Relaxed structures: Mn2CoAl

In Mn2CoAl, one Mn atom in 16 (next to 4 Co and 4 Mn) was replaced by Mg, Ag or Cd. All runs used one cell of 32 atoms, in which the atoms and the lattice relaxed.

Mg substituting for Mn (next to 4 Co and 4 Mn) in Mn2CoAl (F-43m), 1 in 16, spin-polarized, relaxed in r2SCAN (doubtful: the run may have ended in a false, metastable or unconverged electronic or spin state):
{"group": "F-43m", "cell": {"a": 11.825}, "sites": [["Al", "4a", 0, 0, 0], ["Al", "4b", 0, 0, 0.5], ["Al", "24g", 0.003, 0.25, 0.25], ["Co", "16e", 0.1219, 0.1219, 0.8781], ["Co", "16e", 0.1247, 0.1247, 0.3753], ["Mg", "4d", 0.25, 0.25, 0.75], ["Mn", "4c", 0.25, 0.25, 0.25], ["Mn", "16e", 0.1231, 0.1231, 0.1231], ["Mn", "16e", 0.1266, 0.1266, 0.6266], ["Mn", "24f", 0, 0, 0.2524]]}

Mg substituting for Mn (next to 4 Co and 4 Mn) in Mn2CoAl (F-43m), 1 in 16, spin-polarized, relaxed in PBEsol (doubtful):
{"group": "F-43m", "cell": {"a": 11.354}, "sites": [["Al", "4a", 0, 0, 0], ["Al", "4b", 0, 0, 0.5], ["Al", "24g", 0.0008, 0.25, 0.25], ["Co", "16e", 0.1233, 0.1233, 0.8767], ["Co", "16e", 0.125, 0.125, 0.375], ["Mg", "4d", 0.25, 0.25, 0.75], ["Mn", "4c", 0.25, 0.25, 0.25], ["Mn", "16e", 0.1214, 0.1214, 0.6214], ["Mn", "16e", 0.1252, 0.1252, 0.1252], ["Mn", "24f", 0, 0, 0.2496]]}

Mg substituting for Mn (next to 4 Co and 4 Mn) in Mn2CoAl (F-43m), 1 in 16, spin-polarized, relaxed in r2SCAN+rVV10 (doubtful: the run may have ended in a false, metastable or unconverged electronic or spin state):
{"group": "F-43m", "cell": {"a": 11.793}, "sites": [["Al", "4a", 0, 0, 0], ["Al", "4b", 0, 0, 0.5], ["Al", "24g", 0.003, 0.25, 0.25], ["Co", "16e", 0.1219, 0.1219, 0.8781], ["Co", "16e", 0.1247, 0.1247, 0.3753], ["Mg", "4d", 0.25, 0.25, 0.75], ["Mn", "4c", 0.25, 0.25, 0.25], ["Mn", "16e", 0.1231, 0.1231, 0.1231], ["Mn", "16e", 0.1266, 0.1266, 0.6266], ["Mn", "24f", 0, 0, 0.2523]]}

Ag substituting for Mn (next to 4 Co and 4 Mn) in Mn2CoAl (F-43m), 1 in 16, spin-polarized, relaxed in r2SCAN (doubtful: the run may have ended in a false, metastable or unconverged electronic or spin state):
{"group": "F-43m", "cell": {"a": 11.826}, "sites": [["Ag", "4d", 0.25, 0.25, 0.75], ["Al", "4a", 0, 0, 0], ["Al", "4b", 0, 0, 0.5], ["Al", "24g", 0.0028, 0.25, 0.25], ["Co", "16e", 0.1205, 0.1205, 0.8795], ["Co", "16e", 0.1248, 0.1248, 0.3752], ["Mn", "4c", 0.25, 0.25, 0.25], ["Mn", "16e", 0.1232, 0.1232, 0.1232], ["Mn", "16e", 0.1256, 0.1256, 0.6256], ["Mn", "24f", 0, 0, 0.2517]]}

Ag substituting for Mn (next to 4 Co and 4 Mn) in Mn2CoAl (F-43m), 1 in 16, spin-polarized, relaxed in PBEsol (doubtful):
{"group": "F-43m", "cell": {"a": 11.38}, "sites": [["Ag", "4d", 0.25, 0.25, 0.75], ["Al", "4a", 0, 0, 0], ["Al", "4b", 0, 0, 0.5], ["Al", "24g", 0.0009, 0.25, 0.25], ["Co", "16e", 0.1218, 0.1218, 0.8782], ["Co", "16e", 0.1252, 0.1252, 0.3748], ["Mn", "4c", 0.25, 0.25, 0.25], ["Mn", "16e", 0.1212, 0.1212, 0.6212], ["Mn", "16e", 0.1251, 0.1251, 0.1251], ["Mn", "24f", 0, 0, 0.2497]]}

Ag substituting for Mn (next to 4 Co and 4 Mn) in Mn2CoAl (F-43m), 1 in 16, spin-polarized, relaxed in r2SCAN+rVV10 (doubtful: the run may have ended in a false, metastable or unconverged electronic or spin state):
{"group": "F-43m", "cell": {"a": 11.791}, "sites": [["Ag", "4d", 0.25, 0.25, 0.75], ["Al", "4a", 0, 0, 0], ["Al", "4b", 0, 0, 0.5], ["Al", "24g", 0.0029, 0.25, 0.25], ["Co", "16e", 0.1204, 0.1204, 0.8796], ["Co", "16e", 0.1248, 0.1248, 0.3752], ["Mn", "4c", 0.25, 0.25, 0.25], ["Mn", "16e", 0.123, 0.123, 0.123], ["Mn", "16e", 0.1259, 0.1259, 0.6259], ["Mn", "24f", 0, 0, 0.252]]}

Cd substituting for Mn (next to 4 Co and 4 Mn) in Mn2CoAl (F-43m), 1 in 16, spin-polarized, relaxed in r2SCAN (doubtful: the run may have ended in a false, metastable or unconverged electronic or spin state):
{"group": "F-43m", "cell": {"a": 11.85}, "sites": [["Al", "4a", 0, 0, 0], ["Al", "4b", 0, 0, 0.5], ["Al", "24g", 0.0042, 0.25, 0.25], ["Cd", "4d", 0.25, 0.25, 0.75], ["Co", "16e", 0.1205, 0.1205, 0.8795], ["Co", "16e", 0.1245, 0.1245, 0.3755], ["Mn", "4c", 0.25, 0.25, 0.25], ["Mn", "16e", 0.1228, 0.1228, 0.1228], ["Mn", "16e", 0.1249, 0.1249, 0.6249], ["Mn", "24f", 0, 0, 0.2518]]}

Cd substituting for Mn (next to 4 Co and 4 Mn) in Mn2CoAl (F-43m), 1 in 16, spin-polarized, relaxed in PBEsol (doubtful):
{"group": "F-43m", "cell": {"a": 11.395}, "sites": [["Al", "4a", 0, 0, 0], ["Al", "4b", 0, 0, 0.5], ["Al", "24g", 0.0025, 0.25, 0.25], ["Cd", "4d", 0.25, 0.25, 0.75], ["Co", "16e", 0.1217, 0.1217, 0.8783], ["Co", "16e", 0.125, 0.125, 0.375], ["Mn", "4c", 0.25, 0.25, 0.25], ["Mn", "16e", 0.1207, 0.1207, 0.6207], ["Mn", "16e", 0.1249, 0.1249, 0.1249], ["Mn", "24f", 0, 0, 0.2497]]}

Cd substituting for Mn (next to 4 Co and 4 Mn) in Mn2CoAl (F-43m), 1 in 16, spin-polarized, relaxed in r2SCAN+rVV10 (doubtful: the run may have ended in a false, metastable or unconverged electronic or spin state):
{"group": "F-43m", "cell": {"a": 11.817}, "sites": [["Al", "4a", 0, 0, 0], ["Al", "4b", 0, 0, 0.5], ["Al", "24g", 0.0044, 0.25, 0.25], ["Cd", "4d", 0.25, 0.25, 0.75], ["Co", "16e", 0.1206, 0.1206, 0.8794], ["Co", "16e", 0.1244, 0.1244, 0.3756], ["Mn", "4c", 0.25, 0.25, 0.25], ["Mn", "16e", 0.1226, 0.1226, 0.1226], ["Mn", "16e", 0.1251, 0.1251, 0.6251], ["Mn", "24f", 0, 0, 0.2521]]}
